Relaxed structures: BaSr2MgGe2O8

In BaSr2MgGe2O8, one O atom in 16 (2-fold site) was replaced by N, F or P. All runs used one cell of 28 atoms, in which the atoms and the lattice relaxed.

N substituting for O (2-fold site) in BaSr2MgGe2O8 (P-3m1), 1 in 16, spin-polarized, relaxed in PBE:
28
Lattice="-2.839 4.9173 0 -2.839 -4.9173 0 0 0 14.4884" pbc="T T T"
Sr -2.839 1.639 0.999
O -2.839 -3.255 1.26
O -4.239 -0.831 1.26
O -1.439 -0.831 1.26
Ge -2.839 -1.639 2.017
N -2.839 1.639 3.439
Ba 0 0 3.609
O -2.839 -1.639 3.767
Ge -2.839 1.639 5.247
O -4.24 0.83 6.013
O -1.438 0.83 6.013
O -2.839 3.257 6.013
Sr -2.839 -1.639 6.165
Mg 0 0 7.269
Sr -2.839 1.639 8.342
O -2.839 -3.256 8.546
O -4.24 -0.83 8.546
O -1.438 -0.83 8.546
Ge -2.839 -1.639 9.297
O -2.839 1.639 10.696
Ba 0 0 10.858
O -2.839 -1.639 11.038
Ge -2.839 1.639 12.43
O -4.237 0.832 13.196
O -1.441 0.832 13.196
O -2.839 3.254 13.196
Sr -2.839 -1.639 13.385
Mg 0 0 14.476

F substituting for O (2-fold site) in BaSr2MgGe2O8 (P-3m1), 1 in 16, spin-polarized, relaxed in PBE:
28
Lattice="-2.8434 4.9249 0 -2.8434 -4.9249 0 0 0 14.6422" pbc="T T T"
Sr -2.843 1.642 0.888
O -2.843 -3.261 1.262
O -4.246 -0.832 1.262
O -1.441 -0.832 1.262
Ge -2.843 -1.642 2.019
F -2.843 1.642 3.15
Ba 0 0 3.668
O -2.843 -1.642 3.776
Ge -2.843 1.642 5.366
O -4.261 0.823 6.144
O -1.425 0.823 6.144
O -2.843 3.279 6.144
Sr -2.843 -1.642 6.231
Mg 0 0 7.413
Sr -2.843 1.642 8.459
O -2.843 -3.263 8.685
O -4.247 -0.831 8.685
O -1.44 -0.831 8.685
Ge -2.843 -1.642 9.426
O -2.843 1.642 10.817
Ba 0 0 10.976
O -2.843 -1.642 11.172
Ge -2.843 1.642 12.546
O -4.239 0.836 13.331
O -1.447 0.836 13.331
O -2.843 3.254 13.331
Sr -2.843 -1.642 13.513
Mg 0 0 14.629

P substituting for O (2-fold site) in BaSr2MgGe2O8 (P-3m1), 1 in 16, spin-polarized, relaxed in PBE:
28
Lattice="-2.8464 4.9302 0 -2.8464 -4.9302 0 0 0 14.9807" pbc="T T T"
Sr -2.846 1.643 0.739
O -2.846 -3.255 1.182
O -4.242 -0.837 1.182
O -1.451 -0.837 1.182
Ge -2.846 -1.643 1.976
P -2.846 1.643 3.502
Ba 0 0 3.573
O -2.846 -1.643 3.75
Ge -2.846 1.643 5.697
Sr -2.846 -1.643 6.384
O -4.252 0.832 6.423
O -1.44 0.832 6.423
O -2.846 3.267 6.423
Mg 0 0 7.644
Sr -2.846 1.643 8.728
O -2.846 -3.27 8.94
O -4.255 -0.83 8.94
O -1.438 -0.83 8.94
Ge -2.846 -1.643 9.664
O -2.846 1.643 11.071
Ba 0 0 11.209
O -2.846 -1.643 11.416
Ge -2.846 1.643 12.793
O -4.24 0.839 13.59
O -1.453 0.839 13.59
O -2.846 3.253 13.59
Sr -2.846 -1.643 13.77
Mg 0 0 14.899
